Relaxed structures from a DFT study of P on N's site in Si3N4 (P31c)

They can include metastable forms and reference structures, such as a clean host or a free molecule. Learned potentials proposed many of the starting structures, and made any amorphous part.

A periodic cell (N47PSi36, charge -2), relaxed in r2SCAN:
84
Lattice="3.8763 -6.7139 5.6197 -7.7525 0 5.6197 -3.8763 -6.7139 -5.6197" pbc="T T T"
N -3.749 -6.688 -4.087
N -2.517 -8.835 -2.657
N -6.343 -6.62 -2.557
N -2.582 -4.592 -2.606
Si -3.974 -8.248 -1.76
N -1.545 -11.193 -1.338
N -8.767 -6.389 -1.281
N -1.024 -6.397 -1.268
N -5.632 -4.324 -1.253
N -1.157 -2.62 -1.291
N -3.929 -6.573 -1.177
Si -2.566 -5.585 -1.179
Si -5.541 -6.033 -1.149
Si -1.26 -10.083 -0.028
Si -6.233 -9.639 0.004
Si -7.948 -7.25 -0.02
Si -0.239 -7.266 0.019
Si -5.242 -3.223 0.002
Si -2.346 -2.884 -0.04
P -3.044 -9.072 0.189
N -6.329 -6.702 0.229
N -2.692 -4.575 0.19
N -8.724 -6.995 1.508
N -5.027 -4.058 1.529
N -1.795 -2.428 1.492
Si 0.366 -11.738 1.633
N -1.089 -10.817 1.568
N -5.681 -9.024 1.558
Si -10.231 -7.833 1.588
Si -5.528 -7.295 1.644
N -1.014 -6.978 1.561
Si -3.583 -5.015 1.615
Si -2.558 -7.769 1.734
N -3.923 -6.686 1.699
Si -1.384 -0.802 2.003
N -3.884 -11.142 2.51
N -7.726 -4.475 2.499
N 0.024 -4.465 2.546
Si -4.074 -12.837 2.803
Si -2.293 -10.489 2.787
Si -5.25 -10.14 2.809
Si -7.967 -6.162 2.819
Si -6.162 -3.817 2.81
Si 1.611 -3.808 2.832
Si -1.42 -3.511 2.774
Si -9.075 -3.439 2.803
Si -0.192 -6.149 2.854
N -6.504 -11.319 3.025
N -6.332 -6.697 3.047
N -2.634 -4.714 2.997
N -6.526 -2.137 3.036
N -2.601 -8.799 3.122
N 1.427 -6.732 3.055
N -5.029 -9.318 4.338
N -5.554 -4.411 4.336
N -1.366 -2.727 4.285
N -0.996 -6.386 4.389
Si -6.43 -12.309 4.45
Si -3.556 -8.414 4.492
N -3.879 -6.725 4.495
Si 2.272 -6.197 4.508
Si -5.504 -6.144 4.464
Si -2.549 -5.616 4.468
Si -7.432 -1.711 4.452
N -7.725 -8.943 5.318
N -0.026 -8.925 5.267
N -3.909 -2.233 5.321
Si -6.157 -9.588 5.62
Si -5.233 -3.288 5.62
Si -0.134 -7.236 5.665
N -6.511 -11.268 5.819
N -2.714 -4.604 5.848
N -6.504 -2.139 5.814
N -2.658 -8.821 5.891
N 1.504 -6.792 5.902
N -6.332 -6.735 5.853
N -5.535 -9.028 7.148
N -5.047 -4.128 7.134
N -1.015 -7.005 7.169
Si -2.543 -7.818 7.286
Si -5.507 -7.294 7.281
N -3.878 -6.721 7.29
Si -3.582 -5.026 7.278
N -3.839 -6.74 10.052

A periodic cell (N47PSi36, charge -4), relaxed in r2SCAN:
84
Lattice="3.8763 -6.7139 5.6197 -7.7525 0 5.6197 -3.8763 -6.7139 -5.6197" pbc="T T T"
N -3.84 -6.738 -4
N -6.338 -6.629 -2.64
N -2.56 -4.602 -2.595
N -2.618 -8.803 -2.52
N -5.274 -8.984 -1.475
N -1.428 -11.136 -1.323
N -3.895 -6.617 -1.261
N -8.796 -6.485 -1.269
N -0.998 -6.375 -1.275
N -5.584 -4.354 -1.268
N -1.123 -2.629 -1.28
Si -5.498 -6.101 -1.196
Si -2.555 -5.595 -1.166
Si -3.569 -8.427 -0.948
Si -5.966 -9.658 0.024
Si -7.94 -7.312 0.009
Si -0.255 -7.296 0.02
Si -5.22 -3.248 -0.014
Si -2.296 -2.878 -0.017
Si -1.48 -9.946 0.131
P -3.682 -10.371 0.191
N -6.335 -6.688 0.208
N -2.654 -4.557 0.209
Si -2.627 -8.066 1.235
N -8.76 -7.012 1.539
N -1.038 -6.958 1.505
N -5.004 -4.046 1.532
N -1.666 -2.297 1.479
N -1.071 -10.872 1.62
Si -5.506 -7.262 1.639
Si -3.545 -5.04 1.635
Si -1.608 -0.565 1.637
Si 0.363 -11.754 1.659
N -5.765 -8.973 1.677
Si -10.283 -7.859 1.686
N -3.903 -6.69 1.659
N -7.72 -4.455 2.478
N 0.008 -4.413 2.616
N -3.927 -11.181 2.71
Si -4.111 -12.868 2.839
Si -2.315 -10.503 2.769
Si -7.967 -6.145 2.814
Si -0.252 -6.136 2.788
Si -6.145 -3.816 2.809
Si -9.07 -3.433 2.806
Si -1.369 -3.35 2.835
Si -5.272 -10.111 2.877
N -2.704 -8.827 2.94
Si 1.61 -3.775 2.922
N -6.497 -11.345 3.038
N 1.414 -6.678 3.026
N -6.326 -6.629 3.028
N -2.615 -4.58 3.016
N -6.523 -2.127 3.014
N -1.058 -6.44 4.322
N -5.038 -9.296 4.392
Si -3.543 -8.395 4.378
N -3.886 -6.705 4.449
Si 2.291 -6.109 4.432
Si -2.572 -5.589 4.433
N -5.558 -4.383 4.354
Si -6.426 -12.322 4.469
Si -5.508 -6.125 4.456
Si -7.396 -1.715 4.467
N -7.74 -8.971 5.322
N 0.013 -8.923 5.297
N -3.814 -2.267 5.36
Si -6.194 -9.603 5.639
Si -0.201 -7.219 5.602
Si -5.157 -3.274 5.65
N -2.621 -8.794 5.808
N 1.464 -6.756 5.802
N -6.329 -6.733 5.832
N -2.773 -4.603 5.816
N -6.468 -2.126 5.849
N -6.467 -11.315 5.862
N -1.019 -6.997 7.145
N -5.558 -9.02 7.172
Si -2.557 -7.819 7.24
N -5.056 -4.093 7.186
Si -5.524 -7.281 7.261
N -3.886 -6.714 7.281
Si -3.585 -5 7.278
N -3.848 -6.748 10.077

A periodic cell (N47PSi36, charge -3, atomic moments summing to 0.4 μB), relaxed in r2SCAN:
84
Lattice="3.8763 -6.7139 5.6197 -7.7525 0 5.6197 -3.8763 -6.7139 -5.6197" pbc="T T T"
N -3.85 -6.73 -3.995
N -2.618 -8.807 -2.56
N -6.338 -6.644 -2.628
N -2.573 -4.611 -2.593
N -5.272 -9.038 -1.472
N -1.473 -11.131 -1.312
N -8.792 -6.461 -1.268
N -0.987 -6.37 -1.286
N -5.572 -4.376 -1.258
N -1.137 -2.632 -1.288
N -3.892 -6.645 -1.241
Si -5.506 -6.115 -1.187
Si -2.541 -5.608 -1.167
Si -3.544 -8.388 -1.067
Si -6.069 -9.635 -0.008
Si -7.953 -7.3 0.003
Si -0.293 -7.3 0.03
Si -5.221 -3.262 -0.002
Si -2.3 -2.893 -0.022
Si -1.446 -9.932 0.112
N -6.333 -6.716 0.208
N -2.657 -4.574 0.206
P -3.631 -10.058 0.319
Si -2.539 -8.028 1.313
N -8.764 -7.009 1.53
N -5.002 -4.081 1.533
N -1.671 -2.3 1.472
N -1.086 -10.854 1.608
Si -5.506 -7.287 1.64
N -1.013 -6.943 1.551
N -3.881 -6.753 1.616
Si -3.544 -5.074 1.624
Si -1.617 -0.565 1.635
Si 0.352 -11.744 1.657
N -5.781 -8.998 1.652
Si -10.289 -7.848 1.659
N -7.722 -4.458 2.468
N 0.012 -4.408 2.623
N -3.906 -11.174 2.674
Si -4.107 -12.865 2.836
Si -2.295 -10.494 2.805
Si -7.959 -6.146 2.805
Si -0.226 -6.123 2.82
Si -6.147 -3.827 2.807
Si -9.078 -3.442 2.799
Si -1.384 -3.37 2.815
Si -5.274 -10.125 2.868
Si 1.615 -3.783 2.898
N -6.5 -11.348 3.033
N -2.629 -8.814 3.004
N 1.428 -6.676 3.033
N -6.316 -6.642 3.02
N -2.62 -4.607 3.002
N -6.522 -2.135 3.022
N -5.03 -9.304 4.379
Si -3.529 -8.402 4.401
N -3.882 -6.71 4.447
N -1.033 -6.403 4.355
Si 2.289 -6.109 4.437
Si -2.569 -5.592 4.433
N -5.568 -4.395 4.354
Si -6.431 -12.322 4.467
Si -5.513 -6.138 4.461
Si -7.411 -1.719 4.46
N -7.743 -8.971 5.312
N 0.009 -8.933 5.306
N -3.853 -2.26 5.337
Si -6.188 -9.601 5.632
Si -0.205 -7.235 5.616
Si -5.19 -3.28 5.64
N -2.622 -8.809 5.833
N -6.344 -6.748 5.829
N 1.443 -6.718 5.819
N -2.75 -4.595 5.813
N -6.487 -2.129 5.844
N -6.488 -11.309 5.854
N -5.564 -9.022 7.167
N -1.023 -7 7.154
N -5.051 -4.093 7.175
Si -2.559 -7.825 7.255
Si -5.529 -7.283 7.256
N -3.886 -6.717 7.273
Si -3.582 -5.006 7.268
N -3.853 -6.748 10.083

A periodic cell (N47PSi36, charge -1, atomic moments summing to 0.4 μB), relaxed in r2SCAN:
84
Lattice="3.8763 -6.7139 5.6197 -7.7525 0 5.6197 -3.8763 -6.7139 -5.6197" pbc="T T T"
N -3.855 -6.735 -3.987
N -2.639 -8.833 -2.614
N -6.321 -6.656 -2.616
N -2.578 -4.618 -2.585
N -1.486 -11.179 -1.366
N -5.26 -9.164 -1.445
Si -3.678 -8.382 -1.299
N -8.772 -6.407 -1.275
N -0.996 -6.383 -1.279
N -5.549 -4.38 -1.251
N -1.151 -2.624 -1.294
N -3.883 -6.678 -1.21
Si -5.51 -6.108 -1.178
Si -2.533 -5.61 -1.153
Si -1.266 -10.118 0.005
Si -6.213 -9.58 -0.039
Si -7.969 -7.258 -0.004
Si -0.305 -7.278 0.048
Si -5.223 -3.25 0.01
Si -2.308 -2.89 -0.028
N -6.329 -6.725 0.204
N -2.666 -4.574 0.21
P -3.246 -9.548 0.364
N -8.775 -7.006 1.524
N -5.019 -4.076 1.535
N -1.678 -2.307 1.479
N -1.081 -10.862 1.597
N -5.682 -9.016 1.557
Si -10.292 -7.844 1.617
Si -2.514 -7.822 1.582
Si -5.51 -7.285 1.636
N -0.977 -6.95 1.614
Si -3.566 -5.027 1.63
Si -1.621 -0.57 1.629
Si 0.37 -11.759 1.666
N -3.89 -6.711 1.652
N -7.732 -4.468 2.47
N -3.862 -11.151 2.604
N 0.017 -4.429 2.595
Si -4.086 -12.843 2.822
Si -2.262 -10.487 2.836
Si -5.246 -10.133 2.827
Si -7.964 -6.153 2.807
Si -6.165 -3.823 2.805
Si 1.615 -3.813 2.834
Si -9.082 -3.444 2.797
Si -1.397 -3.426 2.771
Si -0.186 -6.124 2.877
N -6.49 -11.326 3.019
N -6.327 -6.678 3.02
N 1.442 -6.705 3.036
N -2.632 -4.619 3.007
N -6.524 -2.135 3.03
N -2.577 -8.792 3.09
N -5.041 -9.297 4.347
N -5.575 -4.408 4.343
Si -6.425 -12.31 4.449
N -1.02 -6.378 4.384
Si 2.299 -6.165 4.429
Si -2.564 -5.588 4.444
Si -7.422 -1.724 4.449
Si -3.539 -8.398 4.456
N -3.883 -6.704 4.468
Si -5.524 -6.147 4.46
N -7.769 -8.96 5.335
N 0.003 -8.928 5.31
N -3.917 -2.226 5.303
Si -6.18 -9.59 5.625
Si -0.205 -7.238 5.635
Si -5.234 -3.282 5.615
N -6.525 -11.294 5.836
N -6.357 -6.757 5.834
N 1.444 -6.714 5.823
N -2.69 -4.559 5.813
N -6.516 -2.139 5.837
N -2.632 -8.816 5.864
N -5.036 -4.094 7.142
N -5.557 -9.027 7.153
Si -5.516 -7.289 7.25
N -1.017 -6.993 7.166
Si -2.551 -7.819 7.274
N -3.877 -6.705 7.27
Si -3.56 -5.001 7.255
N -3.836 -6.747 10.081

A periodic cell (N47PSi36, charge +1, atomic moments summing to 0.6 μB), relaxed in r2SCAN:
84
Lattice="3.8763 -6.7139 5.6197 -7.7525 0 5.6197 -3.8763 -6.7139 -5.6197" pbc="T T T"
N -3.868 -6.754 -3.979
N -2.654 -8.852 -2.622
N -6.325 -6.67 -2.608
N -2.582 -4.623 -2.591
N -1.561 -11.197 -1.354
N -5.199 -9.255 -1.417
Si -3.737 -8.344 -1.399
N -8.765 -6.369 -1.282
N -1.038 -6.432 -1.263
N -1.165 -2.617 -1.294
N -3.901 -6.661 -1.202
Si -5.535 -6.103 -1.168
Si -2.548 -5.586 -1.157
N -5.582 -4.386 -1.23
Si -6.223 -9.585 -0.053
Si -1.149 -10.221 0.002
Si -0.222 -7.262 0.015
Si -7.98 -7.243 -0.004
Si -5.24 -3.251 0.028
Si -2.323 -2.885 -0.033
N -6.333 -6.731 0.215
N -2.677 -4.572 0.214
P -2.994 -9.203 0.378
N -5.505 -9.025 1.479
N -8.792 -7.003 1.522
N -1.029 -6.993 1.544
N -5.035 -4.074 1.544
N -1.698 -2.317 1.487
N -1.093 -10.881 1.615
Si -10.299 -7.854 1.603
Si -5.512 -7.271 1.64
Si -3.58 -4.985 1.639
Si -1.639 -0.581 1.623
Si 0.361 -11.786 1.681
N -3.896 -6.672 1.7
Si -2.546 -7.731 1.86
N -3.843 -11.144 2.496
N -7.737 -4.488 2.504
N 0.008 -4.467 2.536
Si -1.392 -3.461 2.743
Si -4.085 -12.85 2.8
Si -5.224 -10.146 2.81
Si -7.982 -6.172 2.818
Si -0.206 -6.154 2.831
Si -6.174 -3.823 2.816
Si 1.597 -3.836 2.808
Si -9.08 -3.447 2.805
Si -2.257 -10.519 2.861
N -6.493 -11.306 3.009
N -6.346 -6.727 3.034
N 1.413 -6.733 3.019
N -2.635 -4.625 3.012
N -6.527 -2.14 3.046
N -2.595 -8.826 3.171
N -5.045 -9.331 4.345
N -1.03 -6.397 4.349
N -5.559 -4.415 4.338
Si -6.441 -12.311 4.43
Si 2.272 -6.199 4.419
Si -3.572 -8.417 4.531
N -3.881 -6.717 4.482
Si -5.513 -6.146 4.451
Si -2.566 -5.59 4.452
Si -7.434 -1.726 4.455
N -7.773 -8.954 5.333
N -0.018 -8.94 5.301
N -3.91 -2.219 5.322
Si -6.179 -9.598 5.628
Si -0.223 -7.254 5.622
Si -5.237 -3.287 5.613
N -6.614 -11.285 5.813
N -6.331 -6.752 5.84
N 1.425 -6.727 5.819
N -2.668 -4.558 5.821
N -6.52 -2.149 5.835
N -2.651 -8.832 5.902
N -5.546 -9.041 7.144
N -5.033 -4.099 7.14
N -1.025 -6.994 7.156
Si -3.561 -5.006 7.25
Si -2.55 -7.824 7.297
Si -5.498 -7.304 7.258
N -3.872 -6.707 7.279
N -3.852 -6.747 10.073

A periodic cell (N47PSi36, charge +3, atomic moments summing to 0.7 μB), relaxed in r2SCAN:
84
Lattice="3.8763 -6.7139 5.6197 -7.7525 0 5.6197 -3.8763 -6.7139 -5.6197" pbc="T T T"
N -3.878 -6.739 -3.952
N -2.635 -8.848 -2.582
N -6.322 -6.685 -2.594
N -2.58 -4.606 -2.59
N -5.211 -9.22 -1.454
Si -3.72 -8.35 -1.374
N -1.609 -11.18 -1.323
N -1.022 -6.402 -1.273
N -8.785 -6.346 -1.262
N -1.165 -2.603 -1.306
N -3.879 -6.669 -1.176
Si -5.527 -6.1 -1.169
N -5.55 -4.386 -1.243
Si -2.525 -5.567 -1.147
Si -0.791 -10.409 -0.064
Si -6.248 -9.6 -0.133
Si -7.994 -7.221 0.017
Si -0.233 -7.234 0
Si -5.227 -3.248 0.024
Si -2.319 -2.866 -0.046
N -6.332 -6.729 0.212
N -2.664 -4.553 0.213
P -3.48 -9.388 0.578
N -5.198 -9.047 1.336
N -8.812 -6.966 1.525
N -1.038 -7.015 1.524
N -5.031 -4.068 1.541
N -1.684 -2.308 1.472
N -1.116 -10.831 1.586
Si -10.3 -7.84 1.628
Si -5.466 -7.197 1.613
Si -3.562 -4.948 1.639
Si -1.649 -0.584 1.624
Si 0.328 -11.776 1.736
N -3.861 -6.641 1.69
Si -2.553 -7.75 1.812
N -7.727 -4.478 2.491
N 0.01 -4.47 2.523
N -3.825 -11.171 2.56
Si -1.376 -3.46 2.708
Si -4.081 -12.88 2.815
Si -5.185 -10.179 2.842
Si -7.974 -6.157 2.808
Si -0.218 -6.162 2.821
Si -6.168 -3.806 2.813
Si 1.589 -3.836 2.817
Si -9.067 -3.435 2.8
Si -2.242 -10.513 2.862
N -6.506 -11.266 2.992
N -6.338 -6.758 3.014
N 1.405 -6.729 3.011
N -2.63 -4.595 3.018
N -6.522 -2.125 3.05
N -2.601 -8.823 3.15
N -5.045 -9.303 4.325
N -1.036 -6.399 4.339
N -5.566 -4.411 4.338
Si -6.465 -12.307 4.397
Si 2.237 -6.208 4.421
Si -5.509 -6.142 4.442
Si -2.557 -5.585 4.438
Si -3.561 -8.395 4.528
N -3.877 -6.705 4.473
Si -7.438 -1.719 4.458
N -7.8 -8.915 5.292
N -0.017 -8.929 5.296
N -3.915 -2.206 5.382
Si -6.175 -9.494 5.613
Si -0.23 -7.247 5.62
Si -5.263 -3.291 5.628
N -6.8 -11.203 5.754
N -6.327 -6.774 5.821
N 1.415 -6.72 5.829
N -2.662 -4.549 5.811
N -2.646 -8.828 5.892
N -6.528 -2.131 5.852
N -5.54 -9.031 7.136
N -5.043 -4.101 7.149
N -1.028 -6.985 7.159
Si -3.568 -4.999 7.23
Si -2.548 -7.818 7.295
Si -5.495 -7.29 7.258
N -3.869 -6.697 7.275
N -3.87 -6.732 10.072

A periodic cell (N47PSi36), relaxed in r2SCAN:
84
Lattice="3.8763 -6.7139 5.6197 -7.7525 0 5.6197 -3.8763 -6.7139 -5.6197" pbc="T T T"
P -3.875 -6.714 -3.97
N -2.545 -8.941 -2.529
N -6.468 -6.752 -2.529
N -2.611 -4.45 -2.529
N -5.013 -9.34 -1.308
N -1.031 -6.384 -1.306
N -5.58 -4.416 -1.307
N -1.675 -11.156 -1.237
Si -3.543 -8.416 -1.195
N -8.82 -6.397 -1.236
Si -5.514 -6.151 -1.195
Si -2.568 -5.577 -1.195
N -1.129 -2.588 -1.237
N -3.875 -6.715 -1.147
Si -1.357 -9.938 -0.035
Si -6.146 -9.613 -0.019
Si -7.925 -7.283 -0.035
Si -0.229 -7.232 -0.018
Si -5.249 -3.299 -0.018
Si -2.342 -2.922 -0.035
N -2.644 -8.807 0.205
N -6.302 -6.734 0.206
N -2.679 -4.602 0.205
N -1.157 -10.628 1.545
N -5.558 -9.028 1.516
N -8.623 -7.111 1.545
N -1.031 -7.016 1.517
N -5.034 -4.098 1.518
N -1.843 -2.404 1.544
Si -2.563 -7.83 1.633
Si -5.497 -7.294 1.633
Si -3.564 -5.02 1.633
Si 0.352 -11.419 1.678
Si -10.063 -8.022 1.678
N -3.875 -6.714 1.656
Si -1.913 -0.701 1.679
N -3.886 -11.18 2.495
N -7.737 -4.472 2.496
N -0.002 -4.491 2.495
Si -4.182 -12.854 2.834
Si -2.323 -10.502 2.806
Si -5.23 -10.136 2.805
Si -7.931 -6.164 2.806
Si -0.235 -6.177 2.805
Si 1.596 -3.91 2.835
Si -6.161 -3.83 2.806
Si -1.37 -3.477 2.805
Si -9.039 -3.378 2.834
N -6.49 -11.316 3.035
N -2.679 -8.828 3.029
N -6.302 -6.694 3.03
N 1.417 -6.679 3.034
N -2.642 -4.623 3.029
N -6.551 -2.148 3.036
N -5.037 -9.285 4.313
N -1.068 -6.434 4.314
N -5.519 -4.424 4.314
Si -3.559 -8.401 4.448
Si -5.492 -6.145 4.448
Si -2.573 -5.599 4.447
Si -6.461 -12.274 4.495
N -3.875 -6.715 4.479
Si 2.232 -6.175 4.495
Si -7.396 -1.695 4.496
N -0.037 -8.976 5.261
N -7.753 -8.907 5.261
N -3.835 -2.26 5.261
Si -6.166 -9.519 5.59
Si -0.3 -7.296 5.59
Si -5.158 -3.328 5.59
N -6.512 -11.184 5.83
N -2.644 -8.844 5.836
N 1.315 -6.763 5.831
N -6.333 -6.715 5.836
N -2.647 -4.585 5.836
N -6.426 -2.195 5.83
N -5.548 -8.992 7.149
N -1.066 -7.025 7.15
N -5.01 -4.123 7.151
Si -2.584 -7.855 7.268
Si -5.508 -7.263 7.267
N -3.875 -6.714 7.261
Si -3.533 -5.026 7.267
N -3.875 -6.714 10.044

A periodic cell (N47PSi36, charge +2), relaxed in r2SCAN:
84
Lattice="3.8763 -6.7139 5.6197 -7.7525 0 5.6197 -3.8763 -6.7139 -5.6197" pbc="T T T"
P -3.875 -6.714 -3.462
N -2.526 -8.973 -2.53
N -6.506 -6.751 -2.53
N -2.592 -4.417 -2.53
N -3.875 -6.714 -1.629
N -5.025 -9.359 -1.314
N -1.008 -6.384 -1.312
N -5.592 -4.396 -1.314
N -1.679 -11.157 -1.228
Si -3.539 -8.518 -1.22
N -8.82 -6.393 -1.228
Si -5.605 -6.103 -1.22
Si -2.481 -5.52 -1.22
N -1.126 -2.59 -1.228
Si -1.353 -9.925 -0.052
Si -7.916 -7.293 -0.051
Si -2.356 -2.924 -0.051
Si -6.156 -9.63 -0.006
Si -0.209 -7.231 -0.005
Si -5.26 -3.281 -0.006
N -2.643 -8.769 0.185
N -6.27 -6.753 0.186
N -2.712 -4.62 0.186
N -1.184 -10.626 1.535
N -5.573 -9.034 1.524
N -8.608 -7.089 1.536
N -1.017 -7.026 1.525
N -3.875 -6.714 1.538
N -5.034 -4.08 1.526
N -1.834 -2.427 1.536
Si -2.553 -7.817 1.634
Si -5.491 -7.308 1.634
Si -3.582 -5.017 1.634
Si 0.335 -11.352 1.706
Si -9.997 -8.041 1.707
Si -1.964 -0.749 1.707
N -3.904 -11.173 2.492
N -7.722 -4.46 2.493
N 0 -4.51 2.491
Si -4.224 -12.835 2.825
Si -2.356 -10.479 2.795
Si -5.25 -10.137 2.822
Si -0.224 -6.193 2.822
Si -7.895 -6.147 2.796
Si 1.6 -3.955 2.825
Si -6.152 -3.811 2.823
Si -1.374 -3.516 2.795
Si -9.002 -3.351 2.825
N -2.699 -8.81 3.026
N -6.279 -6.685 3.026
N -2.648 -4.647 3.026
N -6.5 -11.335 3.069
N 1.438 -6.677 3.069
N -6.565 -2.131 3.07
N -5.041 -9.3 4.33
N -1.051 -6.428 4.332
N -5.532 -4.412 4.332
Si -6.45 -12.273 4.542
Si -3.572 -8.401 4.459
N -3.875 -6.714 4.477
Si 2.226 -6.165 4.541
Si -5.487 -6.133 4.46
Si -2.566 -5.608 4.46
Si -7.401 -1.704 4.542
N -0.04 -8.97 5.264
N -7.746 -8.908 5.265
N -3.839 -2.264 5.265
Si -6.163 -9.523 5.606
Si -0.298 -7.291 5.607
Si -5.163 -3.328 5.607
N -2.657 -8.839 5.85
N -6.324 -6.707 5.849
N -6.528 -11.202 5.879
N 1.339 -6.767 5.879
N -2.644 -4.597 5.85
N -6.435 -2.172 5.879
N -5.55 -8.983 7.155
N -1.073 -7.031 7.156
N -5.001 -4.127 7.158
Si -2.59 -7.857 7.285
Si -5.507 -7.257 7.285
N -3.875 -6.714 7.336
Si -3.529 -5.03 7.286
N -3.875 -6.714 10.331

A periodic cell (N47PSi36, charge -2), relaxed in r2SCAN:
84
Lattice="3.8763 -6.7139 5.6197 -7.7525 0 5.6197 -3.8763 -6.7139 -5.6197" pbc="T T T"
P -3.734 -6.817 -3.96
N -6.432 -6.725 -2.559
N -2.633 -4.457 -2.553
N -2.651 -8.854 -2.321
N -1.633 -11.111 -1.307
N -5.085 -9.316 -1.266
N -1.028 -6.359 -1.295
N -5.578 -4.407 -1.312
N -1.166 -2.567 -1.284
N -8.807 -6.411 -1.247
Si -5.528 -6.137 -1.194
Si -2.58 -5.571 -1.211
Si -3.635 -8.383 -1.071
N -3.907 -6.674 -1.072
Si -1.399 -9.939 -0.06
Si -6.196 -9.634 0.014
Si -7.951 -7.302 0
Si -0.235 -7.228 -0.02
Si -5.223 -3.303 -0.023
Si -2.324 -2.903 -0.033
N -6.315 -6.743 0.198
N -2.675 -4.583 0.195
N -2.688 -8.818 0.293
N -1.169 -10.674 1.517
N -5.564 -9.021 1.531
N -1.025 -6.981 1.52
N -5.022 -4.096 1.525
N -1.844 -2.376 1.545
Si 0.336 -11.512 1.644
Si -5.505 -7.282 1.639
N -8.629 -7.078 1.558
Si -3.544 -5.008 1.634
Si -1.808 -0.649 1.649
Si -2.547 -7.813 1.675
N -3.871 -6.704 1.684
Si -9.871 -8.329 1.753
N -3.886 -11.178 2.5
N -7.737 -4.459 2.506
N 0.057 -4.422 2.485
Si 1.733 -3.73 2.696
Si -4.159 -12.866 2.825
Si -2.315 -10.504 2.791
Si -5.24 -10.144 2.802
Si -7.939 -6.153 2.802
Si -0.185 -6.108 2.783
Si -6.147 -3.84 2.845
Si -9.069 -3.382 2.808
Si -1.324 -3.438 2.813
N -6.488 -11.337 3.003
N -6.294 -6.661 3.031
N 1.422 -6.707 3.022
N -2.598 -4.618 3.017
N -6.522 -2.164 3.024
N -2.66 -8.828 3.054
N -5.048 -9.288 4.313
N -1.027 -6.419 4.296
N -5.513 -4.41 4.349
Si 2.245 -6.119 4.44
Si -2.539 -5.598 4.435
Si -7.425 -1.68 4.438
Si -6.459 -12.282 4.481
Si -3.561 -8.409 4.459
N -3.854 -6.713 4.481
Si -5.478 -6.115 4.462
N -0.022 -8.964 5.26
N -7.79 -8.904 5.267
N -3.886 -2.297 5.357
Si -6.197 -9.509 5.592
Si -0.249 -7.275 5.574
N -6.518 -11.184 5.806
N -2.629 -8.878 5.822
N -6.326 -6.781 5.798
N 1.358 -6.723 5.806
N -2.574 -4.622 5.844
Si -5.252 -3.343 5.781
N -6.528 -2.19 5.755
N -5.07 -4.59 7.023
N -5.56 -8.992 7.134
N -1.03 -7.044 7.135
Si -5.481 -7.243 7.249
Si -3.498 -5.145 7.223
Si -2.527 -7.917 7.255
N -3.808 -6.825 7.256
N -3.882 -6.696 9.998

A periodic cell (N47PSi36, charge -2, atomic moments summing to 0.7 μB), relaxed in r2SCAN:
84
Lattice="3.8763 -6.7139 5.6197 -7.7525 0 5.6197 -3.8763 -6.7139 -5.6197" pbc="T T T"
P -3.872 -6.716 -3.368
N -2.42 -8.968 -2.531
N -6.549 -6.839 -2.528
N -2.652 -4.332 -2.531
N -5.004 -9.386 -1.298
Si -3.569 -8.344 -1.291
N -0.996 -6.355 -1.297
Si -5.442 -6.16 -1.283
Si -2.615 -5.632 -1.287
N -5.625 -4.399 -1.297
N -1.653 -11.172 -1.246
N -8.845 -6.408 -1.243
N -1.128 -2.561 -1.246
N -3.877 -6.711 -0.734
Si -1.374 -9.931 -0.048
Si -6.135 -9.616 -0.022
Si -7.911 -7.273 -0.045
Si -0.233 -7.221 -0.021
Si -5.258 -3.304 -0.022
Si -2.341 -2.94 -0.046
N -2.655 -8.81 0.164
N -6.302 -6.719 0.167
N -2.664 -4.61 0.168
N -1.184 -10.653 1.516
N -5.56 -9.022 1.516
N -8.63 -7.081 1.518
N -1.034 -7.02 1.518
N -5.03 -4.099 1.516
N -1.817 -2.413 1.518
Si -2.582 -7.84 1.6
Si -5.496 -7.272 1.6
Si -3.546 -5.031 1.6
Si 0.324 -11.47 1.685
Si -10.09 -7.98 1.683
Si -1.863 -0.699 1.686
N -3.875 -6.714 1.792
N -3.902 -11.193 2.493
N -7.742 -4.453 2.495
N 0.016 -4.495 2.494
Si -4.196 -12.875 2.831
Si -2.326 -10.519 2.797
Si -5.233 -10.136 2.803
Si -7.945 -6.156 2.798
Si -0.233 -6.178 2.803
Si 1.623 -3.913 2.828
Si -6.161 -3.827 2.802
Si -1.357 -3.468 2.798
Si -9.052 -3.356 2.829
N -6.505 -11.312 3.048
N -2.685 -8.837 3.014
N -6.308 -6.683 3.015
N 1.422 -6.691 3.046
N -2.631 -4.623 3.015
N -6.543 -2.137 3.047
N -5.043 -9.281 4.311
N -1.066 -6.441 4.313
N -5.514 -4.42 4.31
Si -3.558 -8.403 4.437
Si -5.495 -6.144 4.438
Si -2.57 -5.596 4.438
Si -6.462 -12.268 4.523
N -3.875 -6.715 4.526
Si 2.229 -6.177 4.522
Si -7.394 -1.697 4.522
N -0.042 -8.975 5.273
N -7.75 -8.903 5.274
N -3.833 -2.264 5.273
Si -6.17 -9.521 5.599
Si -0.295 -7.297 5.6
Si -5.158 -3.325 5.597
N -6.511 -11.183 5.842
N -2.654 -8.84 5.838
N 1.315 -6.762 5.842
N -6.329 -6.707 5.837
N -2.642 -4.594 5.838
N -6.427 -2.197 5.838
N -5.514 -8.971 7.129
N -1.101 -7.005 7.13
N -5.009 -4.166 7.127
Si -2.591 -7.858 7.269
Si -5.509 -7.254 7.267
N -3.877 -6.715 7.323
Si -3.526 -5.031 7.269
N -3.875 -6.714 10.197
